Relaxed structures: VB

In VB, a fraction x of the V atoms was replaced by Mo. Every composition used one cell of 8 atoms with 4 of these sites, and the atoms and the lattice relaxed.

VB (Pnma), relaxed in r2SCAN+SOC (our DFT code):
{"group": "Pnma", "cell": {"a": 5.648, "b": 2.966, "c": 4.295}, "sites": [["B", "4c", 0.0342, 0.25, 0.6079], ["V", "4c", 0.1728, 0.25, 0.12]]}

VB (Pnma), relaxed in HSE06 (our DFT code):
{"group": "Pnma", "cell": {"a": 5.6, "b": 2.955, "c": 4.27}, "sites": [["B", "4c", 0.0353, 0.25, 0.6086], ["V", "4c", 0.1712, 0.25, 0.1192]]}

V3MoB4 (Pm), relaxed in PBEsol (our DFT code):
{"group": "Pm", "cell": {"a": 4.332, "b": 2.993, "c": 5.689, "beta": 90.36}, "sites": [["B", "1a", 0.1047, 0, 0.4734], ["B", "1a", 0.3996, 0, 0.9595], ["B", "1b", 0.6123, 0.5, 0.0308], ["B", "1b", 0.8875, 0.5, 0.5383], ["Mo", "1b", 0.1208, 0.5, 0.1738], ["V", "1a", 0.6176, 0, 0.3287], ["V", "1a", 0.8772, 0, 0.8228], ["V", "1b", 0.3803, 0.5, 0.6727]]}

VMoB2 (Pmc21), relaxed in PBEsol (our DFT code):
{"group": "Pmc2_1", "cell": {"a": 3.021, "b": 4.397, "c": 5.751}, "sites": [["B", "2a", 0, 0.3449, 0.0324], ["B", "2b", 0.5, 0.1341, 0.9645], ["Mo", "2b", 0.5, 0.3696, 0.3264], ["V", "2a", 0, 0.1291, 0.6767]]}

VMoB2 (Pmc21), relaxed in r2SCAN+SOC (our DFT code):
{"group": "Pmc2_1", "cell": {"a": 3.034, "b": 4.418, "c": 5.774}, "sites": [["B", "2a", 0, 0.3443, 0.0325], ["B", "2b", 0.5, 0.1353, 0.9642], ["Mo", "2b", 0.5, 0.3693, 0.3268], ["V", "2a", 0, 0.1287, 0.6765]]}

VMoB2 (Pmc21), relaxed in SCAN+rVV10 (VASP):
{"group": "Pmc2_1", "cell": {"a": 3.024, "b": 4.411, "c": 5.768}, "sites": [["B", "2a", 0, 0.3434, 0.0321], ["B", "2b", 0.5, 0.1359, 0.964], ["Mo", "2b", 0.5, 0.3681, 0.3269], ["V", "2a", 0, 0.1296, 0.677]]}

VMoB2 (Pmc21), relaxed in HSE06 (our DFT code):
{"group": "Pmc2_1", "cell": {"a": 3.029, "b": 4.392, "c": 5.728}, "sites": [["B", "2a", 0, 0.3447, 0.0328], ["B", "2b", 0.5, 0.135, 0.9634], ["Mo", "2b", 0.5, 0.369, 0.3279], ["V", "2a", 0, 0.1278, 0.6758]]}

MoB (Pnma), relaxed in r2SCAN (our DFT code):
{"group": "Pnma", "cell": {"a": 5.943, "b": 3.072, "c": 4.53}, "sites": [["B", "4c", 0.033, 0.25, 0.6], ["Mo", "4c", 0.1783, 0.25, 0.1159]]}

MoB (Pnma), relaxed in PBEsol (our DFT code):
{"group": "Pnma", "cell": {"a": 5.926, "b": 3.055, "c": 4.507}, "sites": [["B", "4c", 0.0329, 0.25, 0.601], ["Mo", "4c", 0.1781, 0.25, 0.1159]]}

MoB (Pnma), relaxed in r2SCAN+SOC (our DFT code):
{"group": "Pnma", "cell": {"a": 5.944, "b": 3.072, "c": 4.53}, "sites": [["B", "4c", 0.033, 0.25, 0.5999], ["Mo", "4c", 0.1784, 0.25, 0.1157]]}

MoB (Pnma), relaxed in SCAN+rVV10 (VASP):
{"group": "Pnma", "cell": {"a": 5.956, "b": 3.057, "c": 4.52}, "sites": [["B", "4c", 0.0326, 0.25, 0.5989], ["Mo", "4c", 0.1787, 0.25, 0.1132]]}

MoB (Pnma), relaxed in HSE06 (our DFT code):
{"group": "Pnma", "cell": {"a": 5.907, "b": 3.069, "c": 4.495}, "sites": [["B", "4c", 0.0337, 0.25, 0.6009], ["Mo", "4c", 0.1789, 0.25, 0.1137]]}
